Relaxed structures: Ta2NbCN2

In Ta2NbCN2, every Ta atom was replaced by Mo or W. Each began in the structure of Ta2NbCN2, and the atoms and the lattice relaxed within its symmetry.

Ta2NbCN2 (P3m1), relaxed in optB86b-vdW (VASP):
{"group": "P3m1", "cell": {"a": 2.975, "c": 8.628}, "sites": [["C", "1a", 0, 0, 0.333], ["N", "1a", 0, 0, 0.6707], ["N", "1a", 0, 0, 0.9966], ["Nb", "1b", "1/3", "2/3", 0.4982], ["Ta", "1b", "1/3", "2/3", 0.1688], ["Ta", "1b", "1/3", "2/3", 0.8327]]}

Mo2NbCN2 (P3m1), relaxed in PBEsol (our DFT code):
{"group": "P3m1", "cell": {"a": 2.898, "c": 8.472}, "sites": [["C", "1a", 0, 0, 0.3239], ["Mo", "1b", "1/3", "2/3", 0.165], ["Mo", "1b", "1/3", "2/3", 0.8355], ["N", "1a", 0, 0, 0.6765], ["N", "1a", 0, 0, 0.9987], ["Nb", "1b", "1/3", "2/3", 0.5003]]}

Mo2NbCN2 (P3m1), relaxed in optB86b-vdW (VASP):
{"group": "P3m1", "cell": {"a": 2.914, "c": 8.528}, "sites": [["C", "1a", 0, 0, 0.3242], ["Mo", "1b", "1/3", "2/3", 0.1653], ["Mo", "1b", "1/3", "2/3", 0.8354], ["N", "1a", 0, 0, 0.6761], ["N", "1a", 0, 0, 0.9987], ["Nb", "1b", "1/3", "2/3", 0.5002]]}

Mo2NbCN2 (P3m1), relaxed in PBE (CP2K):
{"group": "P3m1", "cell": {"a": 2.933, "c": 8.581}, "sites": [["C", "1a", 0, 0, 0.3238], ["Mo", "1b", "1/3", "2/3", 0.1656], ["Mo", "1b", "1/3", "2/3", 0.8355], ["N", "1a", 0, 0, 0.6767], ["N", "1a", 0, 0, 0.9987], ["Nb", "1b", "1/3", "2/3", 0.4997]]}

W2NbCN2 (P3m1), relaxed in optB86b-vdW (VASP):
{"group": "P3m1", "cell": {"a": 2.916, "c": 8.602}, "sites": [["C", "1a", 0, 0, 0.3244], ["N", "1a", 0, 0, 0.6766], ["N", "1a", 0, 0, 0.9986], ["Nb", "1b", "1/3", "2/3", 0.4991], ["W", "1b", "1/3", "2/3", 0.1667], ["W", "1b", "1/3", "2/3", 0.8346]]}

W2NbCN2 (P3m1), relaxed in r2SCAN (our DFT code):
{"group": "P3m1", "cell": {"a": 2.915, "c": 8.58}, "sites": [["C", "1a", 0, 0, 0.323], ["N", "1a", 0, 0, 0.6787], ["N", "1a", 0, 0, 0.9982], ["Nb", "1b", "1/3", "2/3", 0.4987], ["W", "1b", "1/3", "2/3", 0.1664], ["W", "1b", "1/3", "2/3", 0.8349]]}

W2NbCN2 (P3m1), relaxed in PBE (CP2K):
{"group": "P3m1", "cell": {"a": 2.923, "c": 8.621}, "sites": [["C", "1a", 0, 0, 0.3221], ["N", "1a", 0, 0, 0.68], ["N", "1a", 0, 0, 0.9985], ["Nb", "1b", "1/3", "2/3", 0.4983], ["W", "1b", "1/3", "2/3", 0.166], ["W", "1b", "1/3", "2/3", 0.8351]]}

Mo2NbCN2 (P3m1), held on the lattice of Ta2NbCN2, relaxed in PBEsol (our DFT code):
{"group": "P3m1", "cell": {"a": 2.959, "c": 8.57}, "sites": [["C", "1a", 0, 0, 0.3235], ["Mo", "1b", "1/3", "2/3", 0.1651], ["Mo", "1b", "1/3", "2/3", 0.8356], ["N", "1a", 0, 0, 0.6772], ["N", "1a", 0, 0, 0.9984], ["Nb", "1b", "1/3", "2/3", 0.5002]]}

Mo2NbCN2 (P3m1), held on the lattice of Ta2NbCN2, relaxed in optB86b-vdW (VASP):
{"group": "P3m1", "cell": {"a": 2.975, "c": 8.628}, "sites": [["C", "1a", 0, 0, 0.3238], ["Mo", "1b", "1/3", "2/3", 0.1655], ["Mo", "1b", "1/3", "2/3", 0.8355], ["N", "1a", 0, 0, 0.6768], ["N", "1a", 0, 0, 0.9984], ["Nb", "1b", "1/3", "2/3", 0.5]]}
